Crystal record: InScGaY2N5 (Cm)

This crystal was built from InGa2Al2N5 (Imm2; itself made from AlN by substitution) by replacing 50% of the Ga by Sc in an ordered pattern, then replacing Al by Y.

Our DFT code relaxed the cell in r2SCAN, with our DFT code's soft PAW datasets, plane waves to 500 eV, Gaussian smearing of 0.02 eV. That geometry also served for G0W0@r2SCAN (VASP). A copy was also relaxed with PBEsol (our DFT code).

Computing times, on virtual CPUs of a shared Intel Xeon server
Method | k-points | One run
r2SCAN (our DFT code) | 8×6×8 | 3.1 min on 4 CPUs
PBEsol (our DFT code) | 8×6×8 | 2 min on 2 CPUs
r2SCAN+D3(BJ) (our DFT code) | 8×6×8 | 2.4 min on 2 CPUs
HSE06 (our DFT code) | 5×4×5 | 5.1 min on 2 CPUs
HISS (our DFT code) | 5×4×5 | 5.8 min on 2 CPUs
G0W0@r2SCAN (VASP) | 5×3×5 | not given
evGW@r2SCAN (VASP) | 3×2×3 | not given
One run is the wall time to compute the 10-atom cell from scratch, at fixed geometry with those k-points, plus any analysis of its bands, orbitals and charges, which differs between methods.

The G0W0@r2SCAN gap is rough, as its basis and k-mesh aren't fully converged.

The crystal is monoclinic (Cm). Its primitive cell in POSCAR format:
InScGaY2N5
1.0
-3.5313 0 0
0 0.0056 -4.913
1.7656 -8.8847 -2.4461
N Y Sc Ga In
5 2 1 1 1
Direct
0.7124 0.5562 0.4248
0.1035 0.1178 0.2069
0.4998 0.7373 0.9996
0.8927 0.3285 0.7855
0.2921 0.0011 0.5842
0.6065 0.3916 0.213
0.3927 0.6072 0.7855
0.2048 0.8002 0.4096
0.7976 0.2135 0.5951
0.9979 0.9965 0.9959

Band gap (eV): r2SCAN gives 1.89, G0W0@r2SCAN gives 2.35, PBEsol gives 1.48
Formation energy (eV/atom): r2SCAN gives −1.110, PBEsol gives −0.991
Volume per atom (Å³): r2SCAN gives 15.42, PBEsol gives 15.20
Mean static permittivity: r2SCAN gives 12.2, PBEsol gives 12.7

In r2SCAN the gap is indirect; the valence edge is mainly N p. evGW@r2SCAN tends to overestimate gaps. The self-consistent evGW@r2SCAN in the program VASP gives a band gap of 2.50 eV. The hybrid HISS in our DFT code disagrees on the band gap, giving 3.14 eV. RPA@r2SCAN in the program VASP has no result, as it didn't converge within the allowed steps.

At 0 K, r2SCAN finds no imaginary vibration at the zone centre.